SrPdCuAsSb (P4/nmm)

The starting structure is a calculated one from the Open Quantum Materials Database.

Structure relaxed by r2SCAN in our DFT code. Relaxed separately: PBEsol (our DFT code), the machine-learned potential MACE-MPA-0 and optB88-vdW (VASP).

Computing times, on virtual CPUs of a shared AMD EPYC server
Method | k-points | One run
r2SCAN (our DFT code) | 8×8×3 | 69 s on 1 CPU
r2SCAN (VASP) | 8×8×3 | not given
PBEsol (our DFT code) | 8×8×3 | 42 s on 1 CPU
optB88-vdW (VASP) | 8×8×3 | not given
MS-B86bl (VASP) | 8×8×3 | not given
r2SCAN+SOC (our DFT code) | 8×8×3 | 74 s on 2 CPUs
HSE06 (our DFT code) | 8×8×3 | 84 s on 8 CPUs
MACE-MPA-0 | n/a | under 1 s on 1 CPU
PBEsol+DMFT (w2dynamics) | 8×8×4 | not given
One run is the wall time to compute the 10-atom cell from scratch, at fixed geometry with those k-points, plus any analysis of its bands, orbitals and charges, which differs between methods. DMFT's k-points and times are for primitive cells, which can have fewer atoms, and one run covers its bands and all the iterations of its loop.

The density of states is a broadened average over interpolated bands, and can be 20% or more from the value at the Fermi level itself.

The crystal is tetragonal (P4/nmm). Its primitive cell in extended XYZ format, in Å:
10
Lattice="4.5543 0 0 0 4.5543 0 0 0 10.1515" pbc="T T T"
Cu 2.277 0 6.124
Cu 0 2.277 4.027
As 0 0 5.076
As 2.277 2.277 5.076
Sr 2.277 0 2.674
Sr 0 2.277 7.478
Pd 0 0 0
Pd 2.277 2.277 0
Sb 2.277 0 8.743
Sb 0 2.277 1.409

Property | Method and value
Formation energy (eV/atom) | r2SCAN gives −0.703, PBEsol gives −0.655, MACE-MPA-0 gives −0.626, optB88-vdW gives −0.645
Volume per atom (Å³) | r2SCAN gives 21.06, PBEsol gives 20.43, MACE-MPA-0 gives 21.59, optB88-vdW gives 21.53
Bulk modulus (GPa) | PBEsol gives 85, MACE-MPA-0 gives 63
Density of states at E_F (states/eV per atom) | r2SCAN gives 0.38, PBEsol gives 0.38, optB88-vdW gives 0.41
Shear modulus (GPa) | PBEsol gives 28, MACE-MPA-0 gives 23
Debye temperature from elasticity (K) | PBEsol gives 239, MACE-MPA-0 gives 217
Highest phonon at Γ (cm⁻¹) | PBEsol gives 204, MACE-MPA-0 gives 161

It has no band gap in r2SCAN. It has none in HSE06 either. With 10×10×5 k-points in place of 8×8×3, r2SCAN gives a density of states at E_F of 0.42 states/eV per atom. Dynamical mean-field theory (PBEsol+DMFT in w2dynamics; U = 5.1 eV and J = 0.7 eV on Pd d; a static U of 2 eV on As p and 2 eV on Sb p) describes the paramagnet at 600 K. Such results depend on U and J, and some true Mott insulators stay metals. The paramagnet is a Fermi liquid. It has a mass enhancement of 1.0 and no large unscreened d moment.

At 0 K, PBEsol finds no imaginary vibration at the zone centre.